Relaxed structures: Mn6GaSn

In Mn6GaSn, every Ga atom was replaced by Al or In. Each began in the structure of Mn6GaSn, and the atoms and the lattice relaxed within its symmetry.

Mn6GaSn (P-6m2), spin-polarized, not the ground state, relaxed in PBE (VASP):
{"group": "P-6m2", "cell": {"a": 5.339, "c": 4.22}, "sites": [["Ga", "1f", "2/3", "1/3", 0.5], ["Mn", "3j", 0.3234, 0.1617, 0], ["Mn", "3k", 0.1493, 0.2985, 0.5], ["Sn", "1c", "1/3", "2/3", 0]]}
